Sc4TiMnCo6 (P-3m1)

This crystal was built from Sc2MnNi3 (P63/mmc) by replacing 50% of the Mn by Ti in an ordered pattern, then replacing Ni by Co.

We optimised the atoms and lattice with plane-wave r2SCAN in VASP, keeping the symmetry. We then ran BEEF-vdW (VASP) on the result. For comparison we relaxed it with PBEsol (Quantum ESPRESSO) and the machine-learned potential PET-OMat-S.

Computing times, on virtual CPUs of a shared Intel Xeon server
Method | k-points | One run
r2SCAN (VASP) | 8×8×4 | not given
PBEsol (Quantum ESPRESSO) | 8×8×4 | 6.1 min on 16 CPUs
BEEF-vdW (VASP) | 8×8×4 | not given
PET-OMat-S | n/a | under 1 s on 1 CPU
PBEsol+DMFT (w2dynamics) | 8×8×4 | not given
One run is the wall time to compute the 12-atom cell from scratch, at fixed geometry with those k-points, plus any analysis of its bands, orbitals and charges, which differs between methods. DMFT's k-points and times are for primitive cells, which can have fewer atoms, and one run covers its bands and all the iterations of its loop.

r2SCAN tends to overstate a metal's moments. The formation energy's elemental references include antiferromagnetic fcc Mn. BEEF-vdW is a GGA with nonlocal correlation for dispersion forces, fitted with surface chemistry in mind. The density of states is a broadened average over interpolated bands, and can be 20% or more from the value at the Fermi level itself. The spins were started parallel, and another order may lie lower.

The crystal is trigonal (P-3m1). Its primitive cell in POSCAR format:
Sc4TiMnCo6
1.0
5.0616 0 0
-2.5308 4.3834 0
0 0 7.8763
Sc Ti Mn Co
4 1 1 6
Direct
0.3333 0.6667 0.0664
0.6667 0.3333 0.9336
0.6667 0.3333 0.5567
0.3333 0.6667 0.4433
0 0 0
0 0 0.5
0.8274 0.6547 0.2487
0.1726 0.3453 0.7513
0.1726 0.8274 0.7513
0.8274 0.1726 0.2487
0.3453 0.1726 0.2487
0.6547 0.8274 0.7513

Property | Method and value
Formation energy (eV/atom) | PBEsol gives −0.340, PET-OMat-S gives −0.334
Spin moment per atom (μB) | PBEsol gives 0.09, BEEF-vdW gives 0.25
Volume per atom (Å³) | PBEsol gives 13.42, PET-OMat-S gives 14.14
Bulk modulus (GPa) | PET-OMat-S gives 126
Density of states within 0.4 eV of E_F (states/eV per atom) | PBEsol gives 1.00, BEEF-vdW gives 1.16

Dynamical mean-field theory (PBEsol+DMFT in w2dynamics; U = 7.3 eV and J = 0.88 eV on Co d; U = 6 eV and J = 0.76 eV on Mn d; U = 3.7 eV and J = 0.57 eV on Ti d) describes the paramagnet at 600 K. Such results depend on U and J. The paramagnet is a metal whose quasiparticles are damped, so its mass enhancement is rough. It has a mass enhancement of 2.0 and unscreened d moments of up to 2.2 μB.

At 0 K, PET-OMat-S finds no imaginary vibration in a supercell of 48 atoms.